Relaxed structures: Ag2Te3

In Ag2Te3, every Te atom was replaced by S or Se. Each began in the structure of Ag2Te3, and the atoms and the lattice relaxed within its symmetry.

Ag2Te3 (Immm), relaxed in PBEsol (our DFT code):
{"group": "Immm", "cell": {"a": 3.214, "b": 8.672, "c": 9.91}, "sites": [["Ag", "4g", 0, 0.2691, 0], ["Te", "2b", 0, 0.5, 0.5], ["Te", "4j", 0, 0.5, 0.1883]]}

Ag2Te3 (Immm), relaxed in r2SCAN+SOC (our DFT code):
{"group": "Immm", "cell": {"a": 3.266, "b": 8.774, "c": 10.089}, "sites": [["Ag", "4g", 0, 0.2716, 0], ["Te", "2b", 0, 0.5, 0.5], ["Te", "4j", 0, 0.5, 0.1903]]}

Ag2Te3 (Immm), relaxed in LDA (SIESTA):
{"group": "Immm", "cell": {"a": 3.205, "b": 8.644, "c": 9.944}, "sites": [["Ag", "4g", 0, 0.2708, 0], ["Te", "2b", 0, 0.5, 0.5], ["Te", "4j", 0, 0.5, 0.19]]}

Ag2S3 (Immm), unstable to distortion according to a learned potential, relaxed in PBEsol (our DFT code):
{"group": "Immm", "cell": {"a": 2.758, "b": 8.073, "c": 8.319}, "sites": [["Ag", "4g", 0, 0.273, 0], ["S", "2b", 0, 0.5, 0.5], ["S", "4j", 0, 0.5, 0.2037]]}

Ag2S3 (Immm), unstable to distortion according to a learned potential, relaxed in r2SCAN+SOC (our DFT code):
{"group": "Immm", "cell": {"a": 2.804, "b": 8.21, "c": 8.41}, "sites": [["Ag", "4g", 0, 0.2745, 0], ["S", "2b", 0, 0.5, 0.5], ["S", "4j", 0, 0.5, 0.2065]]}

Ag2S3 (Immm), unstable to distortion according to a learned potential, relaxed in LDA (SIESTA):
{"group": "Immm", "cell": {"a": 2.746, "b": 8.046, "c": 8.303}, "sites": [["Ag", "4g", 0, 0.2744, 0], ["S", "2b", 0, 0.5, 0.5], ["S", "4j", 0, 0.5, 0.2044]]}

Ag2Se3 (Immm), unstable to distortion according to a learned potential, relaxed in PBEsol (our DFT code):
{"group": "Immm", "cell": {"a": 2.896, "b": 8.391, "c": 8.962}, "sites": [["Ag", "4g", 0, 0.2726, 0], ["Se", "2b", 0, 0.5, 0.5], ["Se", "4j", 0, 0.5, 0.1963]]}

Ag2Se3 (Immm), unstable to distortion according to a learned potential, relaxed in r2SCAN+SOC (our DFT code):
{"group": "Immm", "cell": {"a": 2.941, "b": 8.504, "c": 9.067}, "sites": [["Ag", "4g", 0, 0.2745, 0], ["Se", "2b", 0, 0.5, 0.5], ["Se", "4j", 0, 0.5, 0.199]]}

Ag2Se3 (Immm), unstable to distortion according to a learned potential, relaxed in LDA (SIESTA):
{"group": "Immm", "cell": {"a": 2.904, "b": 8.402, "c": 9.027}, "sites": [["Ag", "4g", 0, 0.2735, 0], ["Se", "2b", 0, 0.5, 0.5], ["Se", "4j", 0, 0.5, 0.1963]]}

Ag2Se3 (Immm), held on the lattice of Ag2Te3, relaxed in r2SCAN (our DFT code):
{"group": "Immm", "cell": {"a": 3.265, "b": 8.787, "c": 10.05}, "sites": [["Ag", "4g", 0, 0.2797, 0], ["Se", "2b", 0, 0.5, 0.5], ["Se", "4j", 0, 0.5, 0.1867]]}

Ag2Se3 (Immm), held on the lattice of Ag2Te3, relaxed in PBEsol (our DFT code):
{"group": "Immm", "cell": {"a": 3.214, "b": 8.672, "c": 9.91}, "sites": [["Ag", "4g", 0, 0.2688, 0], ["Se", "2b", 0, 0.5, 0.5], ["Se", "4j", 0, 0.5, 0.175]]}

Ag2Se3 (Immm), held on the lattice of Ag2Te3, relaxed in r2SCAN+SOC (our DFT code):
{"group": "Immm", "cell": {"a": 3.266, "b": 8.774, "c": 10.089}, "sites": [["Ag", "4g", 0, 0.2771, 0], ["Se", "2b", 0, 0.5, 0.5], ["Se", "4j", 0, 0.5, 0.1827]]}

Ag2Se3 (Immm), held on the lattice of Ag2Te3, relaxed in LDA (SIESTA):
{"group": "Immm", "cell": {"a": 3.205, "b": 8.647, "c": 9.945}, "sites": [["Ag", "4g", 0, 0.2726, 0], ["Se", "2b", 0, 0.5, 0.5], ["Se", "4j", 0, 0.5, 0.1826]]}
